Crystal record: ZrTaNb3MoN6 (Amm2)

This crystal was built from Ta2Nb3MoN6 (Amm2; itself made from NbN by substitution) by replacing 50% of the Ta by Zr in an ordered pattern.

We optimised the atoms and lattice with plane-wave r2SCAN in VASP, keeping the symmetry. We then ran PW91 (VASP) on the result. For comparison we relaxed it with LDA (GPAW) and the machine-learned potential PET-OMAD-S.

Computing times, on virtual CPUs of a shared server
Method | k-points | One run
r2SCAN (VASP) | 11×6×11 | not given
r2SCAN (GPAW) | 11×6×11 | 66 min on 8 CPUs
LDA (GPAW) | 11×6×11 | 11 min on 8 CPUs
PW91 (VASP) | 11×6×11 | not given
revTPSS (VASP) | 11×6×11 | not given
PET-OMAD-S | n/a | 1.2 s on 1 CPU
One run is the wall time to compute the 12-atom cell from scratch, at fixed geometry with those k-points, plus any analysis of its bands, orbitals and charges, which differs between methods.

The density of states is a broadened average over interpolated bands, and can be 20% or more from the value at the Fermi level itself.

The crystal is orthorhombic (Amm2). Its primitive cell in fractional coordinates:
a, b, c = 2.984, 5.598, 7.868 Å; α, β, γ = 90°, 100.93°, 90°
N 0.9993 0.2545 0.9986
N 0.9993 0.7455 0.9986
N 0.3374 0.259 0.6747
N 0.3374 0.741 0.6747
N 0.6634 0.2588 0.3268
N 0.6634 0.7412 0.3268
Nb 0.8898 0 0.7797
Nb 0.7787 0.5 0.5573
Nb 0.1092 0.5 0.2184
Mo 0.445 0.5 0.8901
Zr 0.2228 0 0.4456
Ta 0.5543 0 0.1087

At 0 K, PET-OMAD-S finds no imaginary vibration in a supercell of 24 atoms.

Property | Method and value
Formation energy (eV/atom) | r2SCAN gives −1.255, LDA gives −1.495, PET-OMAD-S gives −1.267
Volume per atom (Å³) | r2SCAN gives 10.75, LDA gives 10.24, PET-OMAD-S gives 10.52
Bulk modulus (GPa) | PET-OMAD-S gives 292
Density of states within 0.4 eV of E_F (states/eV per atom) | r2SCAN gives 0.23, LDA gives 0.27, PW91 gives 0.27

It has no band gap in r2SCAN.